Orthorhombic BaZn2Si from first principles

BaZn2Si was modelled from BaCu2Si (R3m) by replacing Cu by Zn, then relaxing it anew from a structure of space group Pmmn.

How was it computed?
Structure relaxed by r2SCAN in a DFT program. Relaxed separately: the hybrid HSEsol, PBEsol and the machine-learned potential PET-OMat-S.

Computing times, on virtual CPUs of a shared Intel Xeon server
Method | k-points | One run
r2SCAN | 8×5×6 | 3.6 min on 1 CPU
PBEsol | 8×5×6 | 2.7 min on 1 CPU
r2SCAN+SOC | 8×5×6 | 4.5 min on 4 CPUs
HSEsol | 7×4×5 | 4.1 min on 4 CPUs
PET-OMat-S | n/a | under 1 s on 1 CPU
One run is the wall time to compute the 8-atom cell from scratch, at fixed geometry with those k-points, plus any analysis of its bands, orbitals and charges, which differs between methods.

The cell's proportions changed by 33% as it relaxed. HSEsol tends to make a metal's bands too wide and its moments too large, so a GGA is often nearer to measurement. HSEsol is HSE06's screened hybrid on PBEsol in place of PBE. The density of states is a broadened average over interpolated bands, and can be 20% or more from the value at the Fermi level itself.

What does the calculation predict?
Property | Method and value
Formation energy (eV/atom) | r2SCAN gives −0.218, PBEsol gives −0.217, PET-OMat-S gives −0.179
Volume per atom (Å³) | r2SCAN gives 22.31, HSEsol gives 21.84, PBEsol gives 21.46, PET-OMat-S gives 23.07
Bulk modulus (GPa) | r2SCAN gives 51, PBEsol gives 53, PET-OMat-S gives 43
Density of states at E_F (states/eV per atom) | r2SCAN gives 0.37, HSEsol gives 0.25, PBEsol gives 0.41
Shear modulus (GPa) | r2SCAN gives 32, PBEsol gives 31, PET-OMat-S gives 28
Debye temperature from elasticity (K) | r2SCAN gives 281, PBEsol gives 276, PET-OMat-S gives 267
Highest phonon at Γ (cm⁻¹) | PBEsol gives 261, PET-OMat-S gives 245

It has no band gap in r2SCAN. It has none in HSEsol either.

What is known of its stability?
At 0 K, PBEsol finds no imaginary vibration at the zone centre. In r2SCAN another structure, of space group Cmcm, lies 37 meV/atom lower.

Where are the atoms?
Orthorhombic, Pmmn (No. 59, origin choice 1), with a = 4.368 Å, b = 5.709 Å, c = 7.158 Å
Si 2b (1/2, 0, 0.310)
Zn 4e (0, 0.262, 0.386)
Ba 2a (0, 0, 0.925)